Relaxed structures: In2GaAs3

In In2GaAs3, every As atom was replaced by N, P or Sb. Each began in the structure of In2GaAs3, and the atoms and the lattice relaxed within its symmetry.

In2GaN3 (P3m1), relaxed in PBE (VASP):
{"group": "P3m1", "cell": {"a": 3.455, "c": 8.507}, "sites": [["Ga", "1b", "1/3", "2/3", 0.5802], ["In", "1a", 0, 0, 0.2579], ["In", "1c", "2/3", "1/3", 0.9079], ["N", "1a", 0, 0, 0.003], ["N", "1b", "1/3", "2/3", 0.3514], ["N", "1c", "2/3", "1/3", 0.6495]]}

In2GaP3 (P3m1), held on the lattice of In2GaAs3, relaxed in PBE (VASP):
{"group": "P3m1", "cell": {"a": 4.273, "c": 10.505}, "sites": [["Ga", "1b", "1/3", "2/3", 0.5808], ["In", "1a", 0, 0, 0.2562], ["In", "1c", "2/3", "1/3", 0.9112], ["P", "1a", 0, 0, 0.0012], ["P", "1b", "1/3", "2/3", 0.3454], ["P", "1c", "2/3", "1/3", 0.6553]]}
